Relaxed structures: MoN

In strained MoN, one Mo atom in 16 (site 1 of 2) was replaced by Mn, Nb or W. All runs used one cell of 32 atoms, in which the atoms and the lattice normal to the strained plane relaxed.

Mn substituting for Mo (site 1 of 2) in MoN (P63/mmc), under -0.8% of biaxial strain in the (0001) plane, 1 in 16, spin-polarized, relaxed in PBEsol:
{"group": "P-6m2", "cell": {"a": 5.617, "c": 11.309}, "sites": [["Mn", "1a", 0, 0, 0], ["Mo", "1b", 0, 0, 0.5], ["Mo", "2g", 0, 0, 0.2448], ["Mo", "3j", 0.001, 0.5005, 0], ["Mo", "3k", 0.5001, 0.0002, 0.5], ["Mo", "6n", 0.5011, 0.0021, 0.2488], ["N", "2h", "1/3", "2/3", 0.3785], ["N", "2i", "2/3", "1/3", 0.1188], ["N", "6n", 0.1665, 0.3331, 0.1227], ["N", "6n", 0.3335, 0.1667, 0.3799]]}

Mn substituting for Mo (site 1 of 2) in MoN (P63/mmc), under -0.8% of biaxial strain in the (0001) plane, 1 in 16, spin-polarized, relaxed in r2SCAN (doubtful):
{"group": "P-6m2", "cell": {"a": 5.617, "c": 11.454}, "sites": [["Mn", "1a", 0, 0, 0], ["Mo", "1b", 0, 0, 0.5], ["Mo", "2g", 0, 0, 0.2452], ["Mo", "3j", 0.0007, 0.5004, 0], ["Mo", "3k", 0.0002, 0.5001, 0.5], ["Mo", "6n", 0.5017, 0.0034, 0.2485], ["N", "2h", "1/3", "2/3", 0.3796], ["N", "2i", "2/3", "1/3", 0.1176], ["N", "6n", 0.1672, 0.3345, 0.1239], ["N", "6n", 0.3338, 0.1669, 0.3816]]}

Nb substituting for Mo (site 1 of 2) in MoN (P63/mmc), under -0.8% of biaxial strain in the (0001) plane, 1 in 16, relaxed in PBEsol:
{"group": "P-6m2", "cell": {"a": 5.617, "c": 11.376}, "sites": [["Mo", "1b", 0, 0, 0.5], ["Mo", "2g", 0, 0, 0.2503], ["Mo", "3j", 0.5001, 0.0002, 0], ["Mo", "3k", 0, 0.5, 0.5], ["Mo", "6n", 0.0011, 0.5005, 0.2501], ["N", "2h", "1/3", "2/3", 0.3796], ["N", "2i", "2/3", "1/3", 0.121], ["N", "6n", 0.1676, 0.3351, 0.122], ["N", "6n", 0.3336, 0.1668, 0.3796], ["Nb", "1a", 0, 0, 0]]}

Nb substituting for Mo (site 1 of 2) in MoN (P63/mmc), under -0.8% of biaxial strain in the (0001) plane, 1 in 16, relaxed in r2SCAN:
{"group": "P-6m2", "cell": {"a": 5.617, "c": 11.499}, "sites": [["Mo", "1b", 0, 0, 0.5], ["Mo", "2g", 0, 0, 0.2502], ["Mo", "3j", 0.5003, 0.0006, 0], ["Mo", "3k", 0.0001, 0.5, 0.5], ["Mo", "6n", 0.0017, 0.5009, 0.25], ["N", "2h", "1/3", "2/3", 0.3807], ["N", "2i", "2/3", "1/3", 0.1201], ["N", "6n", 0.1675, 0.3351, 0.1211], ["N", "6n", 0.3336, 0.1668, 0.3806], ["Nb", "1a", 0, 0, 0]]}
